Computed properties of PdNiGeSi (P21/m)

The starting structure is that of NiSi (Pnma), with 1/2 of the Ni replaced by Pd and 1/2 of the Si replaced by Ge in one ordered arrangement.

How was it computed?
We optimised the atoms and lattice with plane-wave PBE, keeping the symmetry. For comparison we relaxed it with the machine-learned potential SevenNet-0 and r2SCAN+rVV10.

Computing times, on virtual CPUs of a shared Intel Xeon (Granite Rapids) server
Method | k-points | One run
PBE | 7×11×6 | 2.2 min on 2 CPUs
r2SCAN+rVV10 | 7×11×6 | 90 s on 2 CPUs
SevenNet-0 | n/a | under 1 s on 1 CPU
One run is the wall time to compute the 8-atom cell from scratch, at fixed geometry with those k-points, plus any analysis of its bands, orbitals and charges, which differs between methods.

The density of states is a broadened average over interpolated bands, and can be 20% or more from the value at the Fermi level itself. The properties listed below are for a state with no moment on Ni.

Where are the atoms?
The crystal is monoclinic (P21/m). Its primitive cell in extended XYZ format, in Å:
8
Lattice="5.4881 0 0.0151 0 3.4494 0 0.0164 0 6.1135" pbc="T T T"
Si 1.844 2.587 5.663
Si 3.661 0.862 0.466
Ni 2.766 0.862 4.348
Ni 2.739 2.587 1.78
Ge 4.34 2.587 3.54
Ge 1.164 0.862 2.589
Pd 0.05 0.862 4.971
Pd 5.454 2.587 1.157

What is known of its stability?
At 0 K, SevenNet-0 finds a vibration that is very soft or unstable.

What does the calculation predict?
Formation energy (eV/atom): PBE gives −0.432, SevenNet-0 gives −0.461, r2SCAN+rVV10 gives −0.416
Volume per atom (Å³): PBE gives 14.47, SevenNet-0 gives 14.47, r2SCAN+rVV10 gives 13.96
Bulk modulus (GPa): SevenNet-0 gives 138
Density of states at E_F (states/eV per atom): PBE gives 0.36, r2SCAN+rVV10 gives 0.33

It has no band gap in PBE.